Relaxed structures: GaAl2As3

Hydrostatic pressure was applied to GaAl2As3. The atoms and the lattice relaxed at each pressure.

GaAl2As3 (Imm2), at 1.5 GPa, relaxed in PBEsol (VASP):
{"group": "Imm2", "cell": {"a": 3.989, "b": 11.961, "c": 5.634}, "sites": [["Al", "4d", 0, 0.3334, 0.0001], ["As", "2b", 0, 0.5, 0.7495], ["As", "4d", 0, 0.1664, 0.7501], ["Ga", "2a", 0, 0, 0]]}

GaAl2As3 (Imm2), at 1.5 GPa, relaxed in LDA (GPAW):
{"group": "Imm2", "cell": {"a": 3.962, "b": 11.88, "c": 5.596}, "sites": [["Al", "4d", 0, 0.3333, 0.9998], ["As", "2b", 0, 0.5, 0.2493], ["As", "4d", 0, 0.1669, 0.2505], ["Ga", "2a", 0, 0, 0.0001]]}

GaAl2As3 (Imm2), at 3 GPa, relaxed in PBEsol (VASP):
{"group": "Imm2", "cell": {"a": 3.964, "b": 11.888, "c": 5.599}, "sites": [["Al", "4d", 0, 0.3334, 0.9999], ["As", "2b", 0, 0.5, 0.2505], ["As", "4d", 0, 0.1664, 0.2499], ["Ga", "2a", 0, 0, 0.9999]]}

GaAl2As3 (Imm2), at 3 GPa, relaxed in LDA (GPAW):
{"group": "Imm2", "cell": {"a": 3.939, "b": 11.811, "c": 5.563}, "sites": [["Al", "4d", 0, 0.3333, 0.9998], ["As", "2b", 0, 0.5, 0.2493], ["As", "4d", 0, 0.1669, 0.2505], ["Ga", "2a", 0, 0, 0.0001]]}

GaAl2As3 (Imm2), at 4.5 GPa, relaxed in PBEsol (VASP):
{"group": "Imm2", "cell": {"a": 3.941, "b": 11.82, "c": 5.568}, "sites": [["Al", "4d", 0, 0.3334, 0.9999], ["As", "2b", 0, 0.5, 0.2506], ["As", "4d", 0, 0.1664, 0.2499], ["Ga", "2a", 0, 0, 0.9999]]}

GaAl2As3 (Imm2), at 4.5 GPa, relaxed in LDA (GPAW):
{"group": "Imm2", "cell": {"a": 3.918, "b": 11.747, "c": 5.533}, "sites": [["Al", "4d", 0, 0.3333, 0.0002], ["As", "2b", 0, 0.5, 0.7508], ["As", "4d", 0, 0.1669, 0.7494], ["Ga", "2a", 0, 0, 0.9999]]}

GaAl2As3 (Imm2), at 6 GPa, relaxed in PBEsol (VASP):
{"group": "Imm2", "cell": {"a": 3.921, "b": 11.757, "c": 5.538}, "sites": [["Al", "4d", 0, 0.3333, 0.9999], ["As", "2b", 0, 0.5, 0.2506], ["As", "4d", 0, 0.1664, 0.2499], ["Ga", "2a", 0, 0, 0.9998]]}

GaAl2As3 (Imm2), at 6 GPa, relaxed in LDA (GPAW):
{"group": "Imm2", "cell": {"a": 3.898, "b": 11.688, "c": 5.504}, "sites": [["Al", "4d", 0, 0.3333, 0.9998], ["As", "2b", 0, 0.5, 0.2491], ["As", "4d", 0, 0.1669, 0.2506], ["Ga", "2a", 0, 0, 0.0001]]}
